Relaxed structures: NaGa4

In NaGa4, one Na atom in 5 was replaced by Zr, Cd or W. All runs used one cell of 25 atoms, in which the atoms and the lattice relaxed.

NaGa4 (I4/mmm), relaxed in r2SCAN (GPAW):
{"group": "I4/mmm", "cell": {"a": 4.213, "c": 11.161}, "sites": [["Ga", "4d", 0, 0.5, 0.25], ["Ga", "4e", 0, 0, 0.3893], ["Na", "2a", 0, 0, 0]]}

Zr substituting for Na in NaGa4 (I4/mmm), 1 in 5, relaxed in PBEsol (GPAW):
25
Lattice="-6.3726 2.1243 -5.5253 2.1242 6.3737 5.5256 2.1246 6.3735 -5.5256" pbc="T T T"
Ga -4.278 6.14 -8.221
Ga -1.895 8.472 -8.221
Na -2.171 6.332 -5.603
Na -2.087 10.579 -5.603
Ga -4.268 4.177 -4.309
Ga 0.012 4.321 -4.31
Zr 2.12 6.374 -4.255
Ga 0.068 8.483 -4.309
Ga -0.076 12.763 -4.31
Ga -4.265 6.397 -2.955
Ga -2.152 8.485 -2.954
Ga -0.004 10.623 -2.75
Ga -2.128 4.248 -2.75
Ga -0.237 6.399 -2.696
Ga 2.146 8.731 -2.696
Ga 2.121 6.373 -1.44
Ga -1.905 2.02 -1.248
Ga -2.351 6.477 -1.249
Ga -2.232 10.4 -1.248
Ga 2.224 10.844 -1.249
Na -0.045 4.292 -0.078
Na 0.039 8.539 -0.078
Ga 2.12 6.373 1.023
Ga 0.02 6.386 2.571
Ga 2.133 8.474 2.57

Cd substituting for Na in NaGa4 (I4/mmm), 1 in 5, relaxed in PBEsol (GPAW):
{"group": "I4/m", "cell": {"a": 9.404, "c": 11.261}, "sites": [["Cd", "2a", 0, 0, 0], ["Ga", "4d", 0, 0.5, 0.25], ["Ga", "4e", 0, 0, 0.391], ["Ga", "16i", 0.0919, 0.711, 0.1105], ["Ga", "16i", 0.1032, 0.2016, 0.2578], ["Na", "8h", 0.0943, 0.7, 0.5]]}

Cd substituting for Na in NaGa4 (I4/mmm), 1 in 5, relaxed in r2SCAN (GPAW):
{"group": "I4/m", "cell": {"a": 9.418, "c": 11.186}, "sites": [["Cd", "2a", 0, 0, 0], ["Ga", "4d", 0, 0.5, 0.25], ["Ga", "4e", 0, 0, 0.3904], ["Ga", "16i", 0.0932, 0.7084, 0.1108], ["Ga", "16i", 0.1028, 0.2009, 0.2564], ["Na", "8h", 0.0953, 0.7004, 0.5]]}

W substituting for Na in NaGa4 (I4/mmm), 1 in 5, relaxed in PBEsol (GPAW):
{"group": "I4/m", "cell": {"a": 8.726, "c": 13.268}, "sites": [["Ga", "4d", 0, 0.5, 0.25], ["Ga", "4e", 0, 0, 0.4069], ["Ga", "16i", 0.0832, 0.2117, 0.1266], ["Ga", "16i", 0.1028, 0.7776, 0.2984], ["Na", "8h", 0.1024, 0.3197, 0.5], ["W", "2a", 0, 0, 0]]}
